TiBi2AlO6 (R-3)

The starting structure is that of LaAlO3 (R-3c), with half of the Al replaced by Ti and La replaced by Bi in one ordered arrangement.

How was it computed?
We optimised the atoms and lattice with plane-wave PBEsol, keeping the symmetry. For comparison we relaxed it with the machine-learned potential MACE-MPA-0.

Computing times, on virtual CPUs of a shared Intel Xeon (Granite Rapids) server
Method | k-points | One run
PBEsol | 7×7×7 | 71 s on 1 CPU
r2SCAN | 7×7×7 | 59 s on 1 CPU
MACE-MPA-0 | n/a | under 1 s on 1 CPU
One run is the wall time to compute the 10-atom cell from scratch, at fixed geometry with those k-points, plus any analysis of its bands, orbitals and charges, which differs between methods.

The density of states is a broadened average over interpolated bands, and can be 20% or more from the value at the Fermi level itself. PBEsol: This metal's phonons change too much with the k-mesh or smearing to give.

Where are the atoms?
The crystal is trigonal (R-3). Its primitive cell in extended XYZ format, in Å:
10
Lattice="2.7699 1.5992 4.3014 -2.7699 1.5992 4.3014 0 -3.1984 4.3014" pbc="T T T"
O 1.64 -0.536 7.475
O -1.284 -1.152 7.475
O -0.356 1.688 7.475
O -1.64 0.536 5.429
O 0.356 -1.688 5.429
O 1.284 1.152 5.429
Al 0 0 0
Ti 0 0 6.452
Bi 0 0 3.102
Bi 0 0 9.802

What does the calculation predict?
Method | Formation energy (eV/atom) | Volume per atom (Å³) | Density of states at E_F (states/eV per atom)
PBEsol | −2.112 | 11.43 | 0.32
MACE-MPA-0 | −2.188 | 11.89 | n/a

It has no band gap in PBEsol, and the states at the Fermi level are mainly Ti d and Bi p.

What is known of its stability?
At 0 K, PBEsol finds it unstable against strain.